Trigonal RbNiInCl6 from first principles

The starting structure is a calculated one from the Alexandria database (agm005099220).

Method
Our DFT code relaxed the cell in HSE06, with our DFT code's soft PAW datasets, plane waves to 420 eV, Gaussian smearing of 0.02 eV. That geometry also served for PBEsol+SOC (VASP). A copy was also relaxed with r2SCAN (our DFT code) and the machine-learned potential MACE-MPA-0.

Computing times, on virtual CPUs of a shared AMD EPYC server
Method | k-points | One run
HSE06 (our DFT code) | 5×5×4 | 95 s on 6 CPUs
r2SCAN (our DFT code) | 5×5×4 | 1.9 min on 1 CPU
PBEsol+SOC (VASP) | 5×5×4 | not given
r2SCAN+rVV10 (our DFT code) | 5×5×4 | 63 s on 1 CPU
MACE-MPA-0 | n/a | under 1 s on 1 CPU
PBEsol+DMFT (w2dynamics) | 6×6×4 | not given
One run is the wall time to compute the 9-atom cell from scratch, at fixed geometry with those k-points, plus any analysis of its bands, orbitals and charges, which differs between methods. DMFT's k-points and times are for primitive cells, which can have fewer atoms, and one run covers its bands and all the iterations of its loop.

Bulk RbNiInCl6 was computed with parallel spins. At its relaxed geometry under PBEsol, the lower of two antiparallel starts ends within 15 meV per magnetic atom, so the true order is left open.

Structure
The crystal is trigonal (P312). Its primitive cell in POSCAR format:
RbNiInCl6
1.0
6.4483 0 0
-3.2242 5.5844 0
0 0 7.4333
Cl Ni Rb In
6 1 1 1
Direct
0.0119 0.3758 0.6889
0.6242 0.6361 0.6889
0.3639 0.9881 0.6889
0.6242 0.9881 0.3111
0.3639 0.3758 0.3111
0.0119 0.6361 0.3111
0.3333 0.6667 0.5
0 0 0
0.6667 0.3333 0.5

Rb has 6 Cl at 3.32 Å; In has 6 Cl at 2.53 Å; Ni has 6 Cl at 2.43 Å.

Stability
At 0 K, PBEsol in our DFT code finds no imaginary vibration at the zone centre.

Properties
Property | HSE06 | r2SCAN | PBEsol+SOC | MACE-MPA-0
Band gap (eV) | 4.63 | 2.80 | 1.37 | n/a
Formation energy (eV/atom) | −1.468 | −1.500 | n/a | −1.286
Spin moment per atom (μB) | 0.22 | 0.22 | 0.22 | n/a
Volume per atom (Å³) | 29.74 | 29.24 | n/a | 30.96
Bulk modulus (GPa) | n/a | n/a | n/a | 16
Shear modulus (GPa) | n/a | n/a | n/a | 8

Dynamical mean-field theory (PBEsol+DMFT in w2dynamics; U = 8.9 eV and J = 0.93 eV on Ni d; a static U of 4 eV on Cl p) describes the paramagnet at 600 K. Such results depend on U and J, and a gap is typically 0.6 eV off. The paramagnet is an insulator, whose states are 41% Ni d just below the gap and 0% just above. It has a gap of about 3.9 eV and unscreened d moments of up to 1.9 μB.